Relaxed structures: NbPtGe

Films of NbPtGe with (010) faces were cut to different thicknesses. Each has the bulk's composition, and bare surfaces. Indices refer to the conventional cell of the ordered crystal (P21/m). The in-plane lattice was held at the bulk's, and all atoms relaxed.

NbPtGe (P21/m), relaxed in PBEsol:
{"group": "P2_1/m", "cell": {"a": 6.541, "b": 3.889, "c": 11.173, "beta": 91.05}, "sites": [["Ge", "2e", 0.2383, 0.25, 0.0893], ["Ge", "2e", 0.2549, 0.75, 0.4164], ["Ge", "2e", 0.2646, 0.75, 0.7503], ["Nb", "2e", 0.0322, 0.75, 0.2126], ["Nb", "2e", 0.3398, 0.25, 0.5819], ["Nb", "2e", 0.4673, 0.25, 0.8902], ["Pt", "2e", 0.0058, 0.75, 0.589], ["Pt", "2e", 0.154, 0.75, 0.9577], ["Pt", "2e", 0.3772, 0.25, 0.2957]]}

The (010) surface of NbPtGe (P21/m), 3.9 Å film, relaxed in r2SCAN:
18
Lattice="11.3276 0.0806 0 -0.0742 6.6601 0 0 0 14.9445" pbc="T T F"
Ge 4.593 1.599 6.133
Ge 10.831 5.402 6.112
Pt 11.007 1.31 6.321
Ge 8.421 1.904 6.428
Pt 6.768 0.086 6.763
Pt 7.985 4.331 6.773
Nb 1.102 3.365 6.949
Nb 5.042 4.272 6.864
Nb 2.112 0.248 7.068
Nb 9.141 6.492 7.876
Nb 10.151 3.376 7.996
Nb 6.212 2.468 8.08
Pt 3.269 2.41 8.171
Pt 4.486 6.654 8.181
Ge 2.832 4.836 8.516
Pt 0.246 5.431 8.623
Ge 0.422 1.339 8.832
Ge 6.66 5.142 8.812

The (010) surface of NbPtGe (P21/m), 3.9 Å film, relaxed in PBEsol:
18
Lattice="11.1727 0.0002 0 -0.1195 6.54 0 0 0 14.9445" pbc="T T F"
Ge 4.478 1.512 6.143
Ge 10.669 5.21 6.112
Pt 10.879 1.213 6.294
Ge 8.297 1.81 6.288
Pt 6.626 0.044 6.682
Pt 7.819 4.219 6.694
Nb 4.892 4.161 6.879
Nb 1.124 3.317 6.999
Nb 2.092 0.191 7.092
Nb 9.929 3.223 7.945
Nb 8.961 6.349 7.852
Nb 6.161 2.38 8.065
Pt 3.234 2.321 8.251
Pt 4.427 6.497 8.263
Ge 2.756 4.73 8.657
Pt 0.175 5.327 8.65
Ge 0.384 1.33 8.832
Ge 6.575 5.028 8.801

The (010) surface of NbPtGe (P21/m), 5.8 Å film, relaxed in r2SCAN:
27
Lattice="11.3276 0.0806 0 -0.0742 6.6601 0 0 0 16.8889" pbc="T T F"
Ge 4.389 1.611 6.202
Ge 10.35 5.238 6.21
Ge 8.535 1.908 6.423
Pt 10.908 1.12 6.547
Pt 6.592 0.407 6.587
Pt 7.992 4.304 6.681
Nb 2.229 6.653 6.687
Nb 0.976 3.475 6.846
Nb 5.071 4.134 6.887
Ge 1.071 1.419 8.444
Pt 3.396 2.339 8.444
Nb 6.403 2.506 8.444
Nb 10.094 3.277 8.444
Ge 2.765 4.716 8.444
Ge 6.762 5.458 8.444
Pt 0.227 5.63 8.444
Pt 4.457 6.533 8.444
Nb 9.046 6.719 8.444
Nb 0.976 3.475 10.043
Nb 5.071 4.134 10.002
Pt 7.992 4.304 10.207
Nb 2.229 6.653 10.202
Pt 6.592 0.407 10.302
Pt 10.908 1.12 10.342
Ge 8.535 1.908 10.466
Ge 4.389 1.611 10.687
Ge 10.35 5.238 10.679

The (010) surface of NbPtGe (P21/m), 5.8 Å film, relaxed in PBEsol:
27
Lattice="11.1727 0.0002 0 -0.1195 6.54 0 0 0 16.8889" pbc="T T F"
Ge 4.325 1.514 6.204
Ge 10.195 5.074 6.156
Ge 8.388 1.832 6.386
Pt 6.503 0.277 6.546
Pt 10.737 1.044 6.532
Pt 7.851 4.204 6.64
Nb 2.107 6.458 6.687
Nb 1.01 3.456 6.834
Nb 4.961 4.043 6.868
Nb 8.979 0.042 8.444
Ge 1.017 1.417 8.444
Pt 3.333 2.27 8.444
Nb 6.295 2.376 8.444
Nb 9.895 3.154 8.444
Ge 2.736 4.628 8.444
Ge 6.645 5.267 8.444
Pt 0.146 5.53 8.444
Pt 4.401 6.423 8.444
Nb 4.961 4.043 10.021
Nb 1.01 3.456 10.054
Pt 7.851 4.204 10.249
Nb 2.107 6.458 10.202
Pt 6.503 0.277 10.343
Pt 10.737 1.044 10.357
Ge 8.388 1.832 10.503
Ge 4.325 1.514 10.685
Ge 10.195 5.074 10.733

The (010) surface of NbPtGe (P21/m), 7.8 Å film, relaxed in r2SCAN:
36
Lattice="11.3276 0.0806 0 -0.0742 6.6601 0 0 0 18.8334" pbc="T T F"
Ge 8.701 1.873 6.248
Ge 10.784 5.127 6.154
Ge 4.072 1.743 6.31
Pt 10.961 0.949 6.634
Pt 6.667 0.592 6.691
Nb 2.275 6.363 6.733
Pt 8.366 4.247 6.758
Nb 1.605 3.609 6.904
Nb 4.387 4.354 6.927
Ge 6.533 5.222 8.105
Nb 9.011 6.488 8.197
Nb 6.152 2.497 8.32
Ge 1.133 1.525 8.444
Nb 10.251 3.263 8.358
Pt 4.529 0.07 8.501
Pt 0.407 5.569 8.552
Pt 3.396 2.536 8.809
Ge 2.813 4.919 9.031
Ge 8.44 1.822 9.802
Pt 7.857 4.205 10.025
Pt 10.846 1.171 10.281
Pt 6.725 6.67 10.333
Ge 10.121 5.216 10.389
Nb 1.002 3.478 10.476
Nb 5.101 4.244 10.514
Nb 2.243 0.252 10.636
Ge 4.721 1.519 10.728
Nb 6.866 2.387 11.907
Nb 9.648 3.132 11.929
Nb 8.979 0.378 12.1
Pt 2.888 2.494 12.075
Pt 4.587 6.148 12.143
Pt 0.293 5.791 12.199
Ge 7.182 4.997 12.523
Ge 2.552 4.868 12.586
Ge 0.469 1.613 12.679

The (010) surface of NbPtGe (P21/m), 7.8 Å film, relaxed in PBEsol:
36
Lattice="11.1727 0.0002 0 -0.1195 6.54 0 0 0 18.8334" pbc="T T F"
Ge 10.571 4.985 6.145
Ge 4.106 1.725 6.23
Ge 8.487 1.711 6.257
Pt 6.431 0.398 6.623
Pt 10.825 0.914 6.604
Pt 8.166 4.093 6.746
Nb 2.236 6.285 6.703
Nb 4.229 4.364 6.817
Nb 1.534 3.527 6.861
Ge 6.379 5.01 8.157
Nb 8.81 6.303 8.193
Nb 6.15 2.343 8.307
Nb 10.043 3.119 8.317
Ge 1.113 1.497 8.467
Pt 0.357 5.48 8.538
Pt 4.464 0.01 8.575
Pt 3.384 2.46 8.687
Ge 2.706 4.784 8.995
Ge 8.347 1.756 9.839
Pt 7.67 4.08 10.146
Pt 10.696 1.06 10.295
Pt 6.59 6.53 10.259
Ge 9.941 5.043 10.366
Nb 1.01 3.421 10.517
Nb 4.903 4.197 10.526
Nb 2.243 0.237 10.641
Ge 4.674 1.53 10.677
Nb 6.825 2.176 12.016
Nb 9.52 3.013 11.972
Nb 8.817 0.255 12.131
Pt 2.887 2.447 12.087
Pt 0.228 5.626 12.229
Pt 4.622 6.142 12.21
Ge 2.567 4.83 12.576
Ge 6.947 4.815 12.604
Ge 0.482 1.555 12.688
